Relaxed structures: Ti2HgBr4

In Ti2HgBr4, every Hg atom was replaced by Zn or Cd. Each began in the structure of Ti2HgBr4, and the atoms and the lattice relaxed within its symmetry.

Ti2HgBr4 (C2/m), relaxed in r2SCAN+rVV10 (VASP):
{"group": "C2/m", "cell": {"a": 18.508, "b": 3.403, "c": 6.146, "beta": 93.29}, "sites": [["Br", "4i", 0.1463, 0, 0.5687], ["Br", "4i", 0.1733, 0.5, 0.0727], ["Hg", "2a", 0, 0, 0], ["Ti", "4i", 0.2481, 0.5, 0.6876]]}

Ti2HgBr4 (C2/m), relaxed in rev-vdW-DF2 (VASP):
{"group": "C2/m", "cell": {"a": 18.805, "b": 3.399, "c": 6.128, "beta": 93.53}, "sites": [["Br", "4i", 0.1481, 0, 0.5652], ["Br", "4i", 0.1742, 0.5, 0.07], ["Hg", "2a", 0, 0, 0], ["Ti", "4i", 0.2478, 0.5, 0.6895]]}

Ti2ZnBr4 (C2/m), relaxed in rev-vdW-DF2 (VASP):
{"group": "C2/m", "cell": {"a": 18.512, "b": 3.39, "c": 6.135, "beta": 93.09}, "sites": [["Br", "4i", 0.1464, 0, 0.5671], ["Br", "4i", 0.1728, 0.5, 0.0717], ["Ti", "4i", 0.2478, 0.5, 0.6895], ["Zn", "2a", 0, 0, 0]]}

Ti2CdBr4 (C2/m), relaxed in rev-vdW-DF2 (VASP):
{"group": "C2/m", "cell": {"a": 19.003, "b": 3.386, "c": 6.134, "beta": 92.99}, "sites": [["Br", "4i", 0.149, 0, 0.5673], ["Br", "4i", 0.1748, 0.5, 0.0718], ["Cd", "2a", 0, 0, 0], ["Ti", "4i", 0.2478, 0.5, 0.6895]]}

Ti2ZnBr4 (C2/m), held on the lattice of Ti2HgBr4, relaxed in r2SCAN+rVV10 (VASP):
{"group": "C2/m", "cell": {"a": 18.523, "b": 3.403, "c": 6.146, "beta": 93.23}, "sites": [["Br", "4i", 0.1465, 0, 0.5693], ["Br", "4i", 0.173, 0.5, 0.0728], ["Ti", "4i", 0.2481, 0.5, 0.6877], ["Zn", "2a", 0, 0, 0]]}

Ti2ZnBr4 (C2/m), held on the lattice of Ti2HgBr4, relaxed in rev-vdW-DF2 (VASP):
{"group": "C2/m", "cell": {"a": 18.805, "b": 3.399, "c": 6.128, "beta": 93.53}, "sites": [["Br", "4i", 0.1481, 0, 0.5654], ["Br", "4i", 0.1738, 0.5, 0.0699], ["Ti", "4i", 0.2479, 0.5, 0.6896], ["Zn", "2a", 0, 0, 0]]}
